Relaxed structures: WMoAl10

Biaxial strain was applied to WMoAl10 in the (0001) plane. Positive strain is tensile. The atoms and the rest of the lattice relaxed, so that the only stress is the imposed one.

WMoAl10 (P312), -2% biaxial strain in the (0001) plane, relaxed in PBE (Quantum ESPRESSO):
{"group": "P312", "cell": {"a": 4.813, "c": 8.952}, "sites": [["Al", "1b", 0, 0, 0.5], ["Al", "1c", "1/3", "2/3", 0], ["Al", "1d", "1/3", "2/3", 0.5], ["Al", "1e", "2/3", "1/3", 0], ["Al", "6l", 0.3335, 0.004, 0.7504], ["Mo", "1a", 0, 0, 0], ["W", "1f", "2/3", "1/3", 0.5]]}

WMoAl10 (P312), -1% biaxial strain in the (0001) plane, relaxed in PBE (Quantum ESPRESSO):
{"group": "P312", "cell": {"a": 4.862, "c": 8.914}, "sites": [["Al", "1b", 0, 0, 0.5], ["Al", "1c", "1/3", "2/3", 0], ["Al", "1d", "1/3", "2/3", 0.5], ["Al", "1e", "2/3", "1/3", 0], ["Al", "6l", 0.3336, 0.0047, 0.7504], ["Mo", "1a", 0, 0, 0], ["W", "1f", "2/3", "1/3", 0.5]]}

WMoAl10 (P312), +1% biaxial strain in the (0001) plane, relaxed in PBE (Quantum ESPRESSO):
{"group": "P312", "cell": {"a": 4.961, "c": 8.84}, "sites": [["Al", "1b", 0, 0, 0.5], ["Al", "1c", "1/3", "2/3", 0], ["Al", "1d", "1/3", "2/3", 0.5], ["Al", "1e", "2/3", "1/3", 0], ["Al", "6l", 0.3336, 0.0063, 0.7504], ["Mo", "1a", 0, 0, 0], ["W", "1f", "2/3", "1/3", 0.5]]}

WMoAl10 (P312), +2% biaxial strain in the (0001) plane, relaxed in PBE (Quantum ESPRESSO):
{"group": "P312", "cell": {"a": 5.01, "c": 8.802}, "sites": [["Al", "1b", 0, 0, 0.5], ["Al", "1c", "1/3", "2/3", 0], ["Al", "1d", "1/3", "2/3", 0.5], ["Al", "1e", "2/3", "1/3", 0], ["Al", "6l", 0.3337, 0.0072, 0.7504], ["Mo", "1a", 0, 0, 0], ["W", "1f", "2/3", "1/3", 0.5]]}

WMoAl10 (P312), +2% biaxial strain in the (0001) plane, other dimensions held, relaxed in PBE (Quantum ESPRESSO):
{"group": "P312", "cell": {"a": 5.01, "c": 8.877}, "sites": [["Al", "1b", 0, 0, 0.5], ["Al", "1c", "1/3", "2/3", 0], ["Al", "1d", "1/3", "2/3", 0.5], ["Al", "1e", "2/3", "1/3", 0], ["Al", "6l", 0.3337, 0.0074, 0.7504], ["Mo", "1a", 0, 0, 0], ["W", "1f", "2/3", "1/3", 0.5]]}
